Relaxed structures: FeGa3

In FeGa3, every Ga atom was replaced by In or Tl. Each began in the structure of FeGa3, and the atoms and the lattice relaxed within its symmetry.

FeGa3 (P42/mnm), relaxed in r2SCAN (VASP):
{"group": "P4_2/mnm", "cell": {"a": 6.186, "c": 6.49}, "sites": [["Fe", "4f", 0.157, 0.157, 0], ["Ga", "4c", 0, 0.5, 0], ["Ga", "8j", 0.1552, 0.8448, 0.2365]]}

FeIn3 (P42/mnm), relaxed in PBEsol (Quantum ESPRESSO):
{"group": "P4_2/mnm", "cell": {"a": 6.771, "c": 7.096}, "sites": [["Fe", "4f", 0.1518, 0.1518, 0], ["In", "4c", 0, 0.5, 0], ["In", "8j", 0.1565, 0.8435, 0.2392]]}

FeTl3 (P42/mnm), spin-polarized, relaxed in r2SCAN (VASP):
{"group": "P4_2/mnm", "cell": {"a": 7.069, "c": 8.008}, "sites": [["Fe", "4f", 0.1219, 0.1219, 0], ["Tl", "4c", 0, 0.5, 0], ["Tl", "8j", 0.1718, 0.8282, 0.2488]]}

FeTl3 (P42/mnm), spin-polarized, relaxed in PBEsol (Quantum ESPRESSO):
{"group": "P4_2/mnm", "cell": {"a": 6.924, "c": 7.762}, "sites": [["Fe", "4f", 0.1245, 0.1245, 0], ["Tl", "4c", 0, 0.5, 0], ["Tl", "8j", 0.1684, 0.8316, 0.2491]]}
